Relaxed structures: Hf4Al2CN

One point defect at a time was put into Hf4Al2CN: N vacancy; Hf vacancy (next to 3 N). The perfect cell has 32 atoms. Its lattice was held, and the atoms relaxed.

A neutral N vacancy in Hf4Al2CN (P-3m1), 32-atom cell, relaxed in PBEsol (VASP):
{"group": "P-3m1", "cell": {"a": 6.408, "c": 14.217}, "sites": [["Al", "2d", "1/3", "2/3", 0.7483], ["Al", "6i", 0.1684, 0.3369, 0.2521], ["C", "1a", 0, 0, 0], ["C", "3e", 0, 0.5, 0], ["Hf", "2d", "1/3", "2/3", 0.0873], ["Hf", "2d", "1/3", "2/3", 0.4152], ["Hf", "6i", 0.1666, 0.3332, 0.9118], ["Hf", "6i", 0.1708, 0.3416, 0.5877], ["N", "3f", 0, 0.5, 0.5]]}
